Relaxed structures: AlAs

In AlAs, a fraction x of the As atoms was replaced by P. Every composition used one cell of 8 atoms with 4 of these sites, and the atoms and the lattice relaxed.

AlAs (Cmc21), relaxed in PBEsol (VASP):
{"group": "Cmc2_1", "cell": {"a": 4.012, "b": 6.938, "c": 6.587}, "sites": [["Al", "4a", 0, 0.3334, 0.4995], ["As", "4a", 0, 0.333, 0.125]]}

AlP (Cmc21), relaxed in PBEsol (VASP):
{"group": "Cmc2_1", "cell": {"a": 3.864, "b": 6.686, "c": 6.339}, "sites": [["Al", "4a", 0, 0.3334, 0.4997], ["P", "4a", 0, 0.3331, 0.1248]]}
